Relaxed structures: PuCu2Si2

In PuCu2Si2, one Cu atom in 10 was replaced by Fe, Ni or Ag. All runs used one cell of 25 atoms, in which the atoms and the lattice relaxed.

Ni substituting for Cu in PuCu2Si2 (I4/mmm), 1 in 10, spin-polarized, not the ground state, relaxed in PBEsol:
{"group": "I-4", "cell": {"a": 8.805, "c": 9.836}, "sites": [["Cu", "2c", 0, 0.5, 0.25], ["Cu", "8g", 0.1002, 0.7998, 0.7505], ["Cu", "8g", 0.1012, 0.7998, 0.2491], ["Ni", "2d", 0, 0.5, 0.75], ["Pu", "2a", 0, 0, 0], ["Pu", "8g", 0.1007, 0.2993, 0.5001], ["Si", "4e", 0, 0, 0.3811], ["Si", "8g", 0.0976, 0.305, 0.879], ["Si", "8g", 0.0996, 0.3, 0.1173]]}

Ni substituting for Cu in PuCu2Si2 (I4/mmm), 1 in 10, spin-polarized, not the ground state, relaxed in r2SCAN:
{"group": "I-4", "cell": {"a": 8.957, "c": 9.829}, "sites": [["Cu", "2c", 0, 0.5, 0.25], ["Cu", "8g", 0.1004, 0.7996, 0.7499], ["Cu", "8g", 0.1015, 0.7998, 0.2487], ["Ni", "2d", 0, 0.5, 0.75], ["Pu", "2a", 0, 0, 0], ["Pu", "8g", 0.1005, 0.2996, 0.5001], ["Si", "4e", 0, 0, 0.3799], ["Si", "8g", 0.0973, 0.3052, 0.8777], ["Si", "8g", 0.0996, 0.2997, 0.1184]]}

Ag substituting for Cu in PuCu2Si2 (I4/mmm), 1 in 10, spin-polarized, not the ground state, relaxed in PBEsol:
{"group": "I-4", "cell": {"a": 8.855, "c": 9.951}, "sites": [["Ag", "2d", 0, 0.5, 0.75], ["Cu", "2c", 0, 0.5, 0.25], ["Cu", "8g", 0.0982, 0.8006, 0.251], ["Cu", "8g", 0.0994, 0.8006, 0.7494], ["Pu", "2a", 0, 0, 0], ["Pu", "8g", 0.0993, 0.2998, 0.4974], ["Si", "4e", 0, 0, 0.3821], ["Si", "8g", 0.1013, 0.2996, 0.1207], ["Si", "8g", 0.104, 0.2914, 0.8865]]}
